Relaxed structures: HfTiO4

Biaxial strain was applied to HfTiO4 in the (001) plane. Positive strain is tensile. Indices refer to the conventional cell of the ordered crystal (P4/nbm). The atoms and the rest of the lattice relaxed, so that the only stress is the imposed one.

HfTiO4 (P4/nbm), -0.8% biaxial strain in the (001) plane, relaxed in PBEsol (VASP):
{"group": "P4/nbm", "origin": 2, "cell": {"a": 4.987, "c": 4.876}, "sites": [["Hf", "2a", 0.25, 0.25, 0], ["O", "8m", 0.0534, 0.5534, 0.2445], ["Ti", "2d", 0.25, 0.75, 0.5]]}

HfTiO4 (P4/nbm), -1.6% biaxial strain in the (001) plane, relaxed in PBEsol (VASP):
{"group": "P4/nbm", "origin": 2, "cell": {"a": 4.947, "c": 4.898}, "sites": [["Hf", "2a", 0.25, 0.25, 0], ["O", "8m", 0.0522, 0.5523, 0.2452], ["Ti", "2d", 0.25, 0.75, 0.5]]}

HfTiO4 (P4/nbm), -2.4% biaxial strain in the (001) plane, relaxed in PBEsol (VASP):
{"group": "P4/nbm", "origin": 2, "cell": {"a": 4.907, "c": 4.921}, "sites": [["Hf", "2a", 0.25, 0.25, 0], ["O", "8m", 0.0511, 0.5511, 0.2458], ["Ti", "2d", 0.25, 0.75, 0.5]]}

HfTiO4 (P4/nbm), -2.4% biaxial strain in the (001) plane, other dimensions held, relaxed in PBEsol (VASP):
{"group": "P4/nbm", "origin": 2, "cell": {"a": 4.907, "c": 4.854}, "sites": [["Hf", "2a", 0.25, 0.25, 0], ["O", "8m", 0.0504, 0.5504, 0.246], ["Ti", "2d", 0.25, 0.75, 0.5]]}
